Relaxed structures: NaCu2

In NaCu2, one Na atom in 8 was replaced by Zr, La or Pb. All runs used one cell of 24 atoms, in which the atoms and the lattice relaxed.

Zr substituting for Na in NaCu2 (Fd-3m), 1 in 8, relaxed in r2SCAN (our DFT code):
{"group": "P-43m", "cell": {"a": 7.135}, "sites": [["Cu", "4e", 0.3744, 0.3744, 0.3744], ["Cu", "12i", 0.1202, 0.1202, 0.3668], ["Na", "3c", 0, 0.5, 0.5], ["Na", "4e", 0.2579, 0.2579, 0.7421], ["Zr", "1a", 0, 0, 0]]}

Zr substituting for Na in NaCu2 (Fd-3m), 1 in 8, relaxed in PBEsol (VASP):
{"group": "P-43m", "cell": {"a": 7.114}, "sites": [["Cu", "4e", 0.3744, 0.3744, 0.3744], ["Cu", "12i", 0.1202, 0.1202, 0.3666], ["Na", "3c", 0, 0.5, 0.5], ["Na", "4e", 0.2577, 0.2577, 0.7423], ["Zr", "1a", 0, 0, 0]]}

La substituting for Na in NaCu2 (Fd-3m), 1 in 8, relaxed in r2SCAN (our DFT code):
{"group": "P-43m", "cell": {"a": 7.209}, "sites": [["Cu", "4e", 0.3754, 0.3754, 0.3754], ["Cu", "12i", 0.1256, 0.1256, 0.3777], ["La", "1a", 0, 0, 0], ["Na", "3c", 0, 0.5, 0.5], ["Na", "4e", 0.26, 0.26, 0.74]]}

La substituting for Na in NaCu2 (Fd-3m), 1 in 8, relaxed in PBEsol (VASP):
{"group": "P-43m", "cell": {"a": 7.185}, "sites": [["Cu", "4e", 0.3753, 0.3753, 0.3753], ["Cu", "12i", 0.1252, 0.1252, 0.3766], ["La", "1a", 0, 0, 0], ["Na", "3c", 0, 0.5, 0.5], ["Na", "4e", 0.2597, 0.2597, 0.7403]]}

Pb substituting for Na in NaCu2 (Fd-3m), 1 in 8, relaxed in r2SCAN (our DFT code):
{"group": "P-43m", "cell": {"a": 7.152}, "sites": [["Cu", "4e", 0.3747, 0.3747, 0.3747], ["Cu", "12i", 0.1236, 0.1236, 0.3728], ["Na", "3c", 0, 0.5, 0.5], ["Na", "4e", 0.2539, 0.2539, 0.7461], ["Pb", "1a", 0, 0, 0]]}

Pb substituting for Na in NaCu2 (Fd-3m), 1 in 8, relaxed in PBEsol (VASP):
{"group": "P-43m", "cell": {"a": 7.13}, "sites": [["Cu", "4e", 0.3747, 0.3747, 0.3747], ["Cu", "12i", 0.1236, 0.1236, 0.3728], ["Na", "3c", 0, 0.5, 0.5], ["Na", "4e", 0.2541, 0.2541, 0.7459], ["Pb", "1a", 0, 0, 0]]}
